NbRe2S4Se2 (P3m1)

This crystal was modelled from NbMo2S4Se2 (P3m1) by replacing Mo by Re.

r2SCAN+D3(BJ): meta-GGA DFT (VASP), gave the structure
rev-vdW-DF2: plane-wave DFT (VASP), relaxed for itself
BEEF-vdW: plane-wave DFT (VASP), relaxed for itself

Computing times, on virtual CPUs of a shared Intel Xeon server
Method | k-points | One run
r2SCAN+D3(BJ) (VASP) | 12×12×2 | not given
r2SCAN+D3(BJ) (GPAW) | 12×12×2 | 5.8 min on 8 CPUs
rev-vdW-DF2 (VASP) | 12×12×2 | not given
BEEF-vdW (VASP) | 12×12×2 | not given
LAK (VASP) | 12×12×2 | not given
One run is the wall time to compute the 9-atom cell from scratch, at fixed geometry with those k-points, plus any analysis of its bands, orbitals and charges, which differs between methods.

A machine-learned potential finds that this structure, once disturbed, distorts and gains at least 51 meV per atom. The formation energy's elemental references include the S8 molecule. BEEF-vdW is a GGA with nonlocal correlation for dispersion forces, fitted with surface chemistry in mind. The density of states is a broadened average over interpolated bands, and can be 20% or more from the value at the Fermi level itself.

The crystal is trigonal (P3m1). Its primitive cell in POSCAR format:
NbRe2S4Se2
1.0
3.3298 0 0
-1.6649 2.8837 0
0 0 18.7493
S Se Nb Re
4 2 1 2
Direct
0 0 0.5955
0 0 0.7482
0.3333 0.6667 0.2809
0.3333 0.6667 0.4334
0.3333 0.6667 0.09
0.3333 0.6667 0.9082
0 0 0.9991
0 0 0.3572
0.3333 0.6667 0.6715

Formation energy (eV/atom): r2SCAN+D3(BJ) gives −0.570, rev-vdW-DF2 gives −0.528, BEEF-vdW gives −0.449
Volume per atom (Å³): r2SCAN+D3(BJ) gives 20.00, rev-vdW-DF2 gives 19.96, BEEF-vdW gives 21.48
Density of states at E_F (states/eV per atom): r2SCAN+D3(BJ) gives 0.68, rev-vdW-DF2 gives 0.78, BEEF-vdW gives 0.74

It has no band gap in r2SCAN+D3(BJ), and the states at the Fermi level are mainly Re d and Nb d.